Relaxed structures: TaNi3

In TaNi3, one Ta atom in 8 was replaced by Ti or Nb. All runs used one cell of 32 atoms, in which the atoms and the lattice relaxed.

TaNi3 (Pm-3n), relaxed in r2SCAN:
{"group": "Pm-3n", "cell": {"a": 4.609}, "sites": [["Ni", "6d", 0, 0.25, 0.5], ["Ta", "2a", 0, 0, 0]]}

TaNi3 (Pm-3n), relaxed in PBEsol:
{"group": "Pm-3n", "cell": {"a": 4.597}, "sites": [["Ni", "6d", 0, 0.25, 0.5], ["Ta", "2a", 0, 0, 0]]}

TaNi3 (Pm-3n), relaxed in HSEsol:
{"group": "Pm-3n", "cell": {"a": 4.562}, "sites": [["Ni", "6d", 0, 0.25, 0.5], ["Ta", "2a", 0, 0, 0]]}

TaNi3 (Pm-3n), relaxed in HSE06:
{"group": "Pm-3n", "cell": {"a": 4.603}, "sites": [["Ni", "6d", 0, 0.25, 0.5], ["Ta", "2a", 0, 0, 0]]}

Ti substituting for Ta in TaNi3 (Pm-3n), 1 in 8, relaxed in r2SCAN:
{"group": "Im-3", "cell": {"a": 9.204}, "sites": [["Ni", "24g", 0, 0.1245, 0.2487], ["Ni", "24g", 0, 0.3748, 0.2497], ["Ta", "6b", 0, 0, 0.5], ["Ta", "8c", 0.25, 0.25, 0.25], ["Ti", "2a", 0, 0, 0]]}

Ti substituting for Ta in TaNi3 (Pm-3n), 1 in 8, relaxed in PBEsol:
{"group": "Im-3", "cell": {"a": 9.179}, "sites": [["Ni", "24g", 0, 0.1245, 0.2484], ["Ni", "24g", 0, 0.3748, 0.2498], ["Ta", "6b", 0, 0, 0.5], ["Ta", "8c", 0.25, 0.25, 0.25], ["Ti", "2a", 0, 0, 0]]}

Ti substituting for Ta in TaNi3 (Pm-3n), 1 in 8, relaxed in HSEsol:
{"group": "Im-3", "cell": {"a": 9.109}, "sites": [["Ni", "24g", 0, 0.1245, 0.2486], ["Ni", "24g", 0, 0.3749, 0.25], ["Ta", "6b", 0, 0, 0.5], ["Ta", "8c", 0.25, 0.25, 0.25], ["Ti", "2a", 0, 0, 0]]}

Ti substituting for Ta in TaNi3 (Pm-3n), 1 in 8, relaxed in HSE06:
{"group": "Im-3", "cell": {"a": 9.192}, "sites": [["Ni", "24g", 0, 0.1245, 0.2489], ["Ni", "24g", 0, 0.3749, 0.2499], ["Ta", "6b", 0, 0, 0.5], ["Ta", "8c", 0.25, 0.25, 0.25], ["Ti", "2a", 0, 0, 0]]}

Nb substituting for Ta in TaNi3 (Pm-3n), 1 in 8, relaxed in r2SCAN:
{"group": "Im-3", "cell": {"a": 9.221}, "sites": [["Nb", "2a", 0, 0, 0], ["Ni", "24g", 0, 0.125, 0.2506], ["Ni", "24g", 0, 0.375, 0.2499], ["Ta", "6b", 0, 0, 0.5], ["Ta", "8c", 0.25, 0.25, 0.25]]}

Nb substituting for Ta in TaNi3 (Pm-3n), 1 in 8, relaxed in PBEsol:
{"group": "Im-3", "cell": {"a": 9.195}, "sites": [["Nb", "2a", 0, 0, 0], ["Ni", "24g", 0, 0.125, 0.2504], ["Ni", "24g", 0, 0.375, 0.2499], ["Ta", "6b", 0, 0, 0.5], ["Ta", "8c", 0.25, 0.25, 0.25]]}

Nb substituting for Ta in TaNi3 (Pm-3n), 1 in 8, relaxed in HSEsol:
{"group": "Im-3", "cell": {"a": 9.124}, "sites": [["Nb", "2a", 0, 0, 0], ["Ni", "24g", 0, 0.125, 0.2501], ["Ni", "24g", 0, 0.375, 0.2499], ["Ta", "6b", 0, 0, 0.5], ["Ta", "8c", 0.25, 0.25, 0.25]]}

Nb substituting for Ta in TaNi3 (Pm-3n), 1 in 8, relaxed in HSE06:
{"group": "Im-3", "cell": {"a": 9.206}, "sites": [["Nb", "2a", 0, 0, 0], ["Ni", "24g", 0, 0.125, 0.2501], ["Ni", "24g", 0, 0.375, 0.2499], ["Ta", "6b", 0, 0, 0.5], ["Ta", "8c", 0.25, 0.25, 0.25]]}
